Relaxed structures: Zn2SSe

One point defect at a time was put into Zn2SSe: S vacancy; Se-on-S antisite; S-on-Se antisite. The perfect cell has 32 atoms. Its lattice was held, and the atoms relaxed.

A neutral S vacancy in Zn2SSe (P-4m2), 32-atom cell, relaxed in r2SCAN (VASP):
31
Lattice="-7.8088 0 5.5322 0 -7.8088 5.5322 7.8088 0 5.5322" pbc="T T T"
Zn 2.014 -0.058 4.055
Se -0.104 -3.9 5.41
Se -3.952 -0.035 5.53
Se 0.048 -0.035 5.53
Se 3.944 -0.12 5.612
Se 7.77 -0.12 5.612
Zn 0.014 -5.866 6.902
Zn 3.899 -5.876 7.003
Zn -3.938 -2.036 6.969
Zn 0.035 -2.036 6.969
Zn 4.267 -2.096 7.193
Zn 7.447 -2.096 7.193
S -1.952 -5.799 8.244
S -5.842 -5.872 8.302
S 1.938 -5.872 8.302
S 5.857 -5.838 8.289
S -5.937 -1.989 8.262
S 2.033 -1.989 8.262
S -1.952 -1.928 8.275
Zn 5.857 -3.531 9.141
Zn -5.873 -3.896 9.633
Zn -1.952 -3.852 9.604
Zn 1.969 -3.896 9.633
Zn 1.891 -0.058 9.588
Zn -1.952 -7.372 9.878
Se 4.009 -3.9 10.942
Se -3.891 -3.916 11.08
Se -0.012 -3.916 11.08
Zn 3.891 -5.866 12.434
Zn 0.006 -5.876 12.535
Zn -1.952 -7.773 15.166

A neutral Se-on-S antisite in Zn2SSe (P-4m2), 32-atom cell, relaxed in r2SCAN (VASP):
{"group": "I-42m", "cell": {"a": 11.043, "c": 11.064}, "sites": [["S", "2b", 0, 0, 0.5], ["S", "4c", 0, 0.5, 0], ["S", "8i", 0.2487, 0.2487, 0.5001], ["Se", "2a", 0, 0, 0], ["Se", "16j", 0.0001, 0.2513, 0.2514], ["Zn", "8i", 0.1243, 0.1243, 0.3814], ["Zn", "8i", 0.1296, 0.1296, 0.8769], ["Zn", "16j", 0.1242, 0.3747, 0.1178]]}

A neutral Se-on-S antisite in Zn2SSe (P-4m2), 32-atom cell, relaxed in PBEsol (VASP):
{"group": "I-42m", "cell": {"a": 10.998, "c": 10.999}, "sites": [["S", "2b", 0, 0, 0.5], ["S", "4c", 0, 0.5, 0], ["S", "8i", 0.2483, 0.2483, 0.5002], ["Se", "2a", 0, 0, 0], ["Se", "16j", 0.0003, 0.2513, 0.2511], ["Zn", "8i", 0.1241, 0.1241, 0.3814], ["Zn", "8i", 0.13, 0.13, 0.8774], ["Zn", "16j", 0.1245, 0.3751, 0.1175]]}

A neutral S-on-Se antisite in Zn2SSe (P-4m2), 32-atom cell, relaxed in r2SCAN (VASP):
{"group": "I-42m", "cell": {"a": 11.043, "c": 11.064}, "sites": [["S", "2a", 0, 0, 0], ["S", "16j", 0.0002, 0.2486, 0.7515], ["Se", "2b", 0, 0, 0.5], ["Se", "4c", 0, 0.5, 0], ["Se", "8i", 0.2488, 0.2488, 0.9997], ["Zn", "8i", 0.1205, 0.1205, 0.8734], ["Zn", "8i", 0.1257, 0.1257, 0.3682], ["Zn", "16j", 0.1252, 0.3741, 0.6323]]}
